Relaxed structures: V3Cr3Ge2

In V3Cr3Ge2, every Cr atom was replaced by Mn or Mo. Each began in the structure of V3Cr3Ge2, and the atoms and the lattice relaxed within its symmetry.

V3Cr3Ge2 (Pmm2), relaxed in PBEsol (GPAW):
{"group": "Pmm2", "cell": {"a": 4.608, "b": 4.626, "c": 4.616}, "sites": [["Cr", "1a", 0, 0, 0.5012], ["Cr", "2h", 0.5, 0.249, 0.7516], ["Ge", "1b", 0, 0.5, 0.7507], ["Ge", "1c", 0.5, 0, 0.2528], ["V", "1a", 0, 0, 0.9988], ["V", "2f", 0.2507, 0.5, 0.2517]]}

V3Mn3Ge2 (Pmm2), relaxed in PBEsol (GPAW):
{"group": "Pmm2", "cell": {"a": 4.551, "b": 4.606, "c": 4.571}, "sites": [["Ge", "1b", 0, 0.5, 0.7468], ["Ge", "1c", 0.5, 0, 0.263], ["Mn", "1a", 0, 0, 0.4951], ["Mn", "2h", 0.5, 0.2467, 0.7589], ["V", "1a", 0, 0, 0.9884], ["V", "2f", 0.251, 0.5, 0.2496]]}

V3Mo3Ge2 (Pmm2), relaxed in PBEsol (GPAW):
{"group": "Pmm2", "cell": {"a": 4.764, "b": 4.882, "c": 4.799}, "sites": [["Ge", "1b", 0, 0.5, 0.7596], ["Ge", "1c", 0.5, 0, 0.2436], ["Mo", "1a", 0, 0, 0.5009], ["Mo", "2h", 0.5, 0.2506, 0.7487], ["V", "1a", 0, 0, 0.0017], ["V", "2f", 0.2501, 0.5, 0.2535]]}

V3Mo3Ge2 (Pmm2), held on the lattice of V3Cr3Ge2, relaxed in r2SCAN (VASP):
{"group": "Pmm2", "cell": {"a": 4.626, "b": 4.633, "c": 4.63}, "sites": [["Ge", "1b", 0, 0.5, 0.7612], ["Ge", "1c", 0.5, 0, 0.2438], ["Mo", "1a", 0, 0, 0.4989], ["Mo", "2h", 0.5, 0.2507, 0.7495], ["V", "1a", 0, 0, 0.0018], ["V", "2f", 0.2495, 0.5, 0.2528]]}

V3Mo3Ge2 (Pmm2), held on the lattice of V3Cr3Ge2, relaxed in PBEsol (GPAW):
{"group": "Pmm2", "cell": {"a": 4.608, "b": 4.626, "c": 4.616}, "sites": [["Ge", "1b", 0, 0.5, 0.7608], ["Ge", "1c", 0.5, 0, 0.2438], ["Mo", "1a", 0, 0, 0.4991], ["Mo", "2h", 0.5, 0.2507, 0.7492], ["V", "1a", 0, 0, 0.002], ["V", "2f", 0.2494, 0.5, 0.253]]}
